Mg2Cd2ZnS5 (R3m)

Mg2Cd2ZnS5 was modelled from Mg2Cd2ZnSe5 (R3m; itself made from CdSe by substitution) by replacing Se by S.

The geometry is from r2SCAN (VASP, 450 eV cutoff) under symmetry constraints. Single-point runs followed with the hybrid HSE06 (VASP). Values from PBEsol (VASP) and the machine-learned potential MACE-MPA-0 follow a separate relaxation.

Computing times, on virtual CPUs of a shared Intel Xeon server
Method | k-points | One run
r2SCAN (VASP) | 7×7×7 | 5.8 min on 2 CPUs
PBEsol (VASP) | 7×7×7 | 2.4 min on 1 CPU
SCAN+rVV10 (VASP) | 7×7×7 | 8.6 min on 2 CPUs
r2SCANh (VASP) | 4×4×4 | 4.4 min on 16 CPUs
HSE06 (VASP) | 4×4×4 | 9.7 min on 16 CPUs
MACE-MPA-0 | n/a | under 1 s on 1 CPU
One run is the wall time to compute the 10-atom cell from scratch, at fixed geometry with those k-points, plus any analysis of its bands, orbitals and charges, which differs between methods.

A machine-learned potential finds that this structure, once disturbed, distorts and gains at least 23 meV per atom. The formation energy's elemental references include the S8 molecule.

The crystal is trigonal (R3m). Its primitive cell in fractional coordinates:
a, b, c = 3.73, 3.73, 15.432 Å; α, β, γ = 90°, 96.94°, 120°
Mg 0.4038 0.2019 0.6057
Mg 0.7995 0.3998 0.1993
Zn 0.1975 0.5988 0.7963
S 0.5919 0.2959 0.8878
S 0.8024 0.9012 0.7037
S 0.0067 0.5033 0.51
S 0.197 0.0985 0.2955
S 0.4022 0.7011 0.1033
Cd 0.9972 0.9986 0.9958
Cd 0.6018 0.8009 0.4026

Mg has 6 S at 2.60 to 2.62 Å; Zn has 6 S at 2.57 to 2.58 Å; Cd has 6 S at 2.71 Å.

Property | r2SCAN | HSE06 | PBEsol | MACE-MPA-0
Band gap (eV) | 1.47 | 1.98 | 0.90 | n/a
Formation energy (eV/atom) | −1.070 | n/a | −0.898 | −0.852
Volume per atom (Å³) | 18.41 | n/a | 18.04 | 18.81
Bulk modulus (GPa) | n/a | n/a | n/a | 72
Harmonic-mean electron mass (m_e) | 0.285 | n/a | 0.262 | n/a

In r2SCAN the gap is indirect; the valence edge is mainly S p; the conduction edge is mainly Cd s and Zn s.

At 0 K, MACE-MPA-0 finds no imaginary vibration in a supercell of 40 atoms.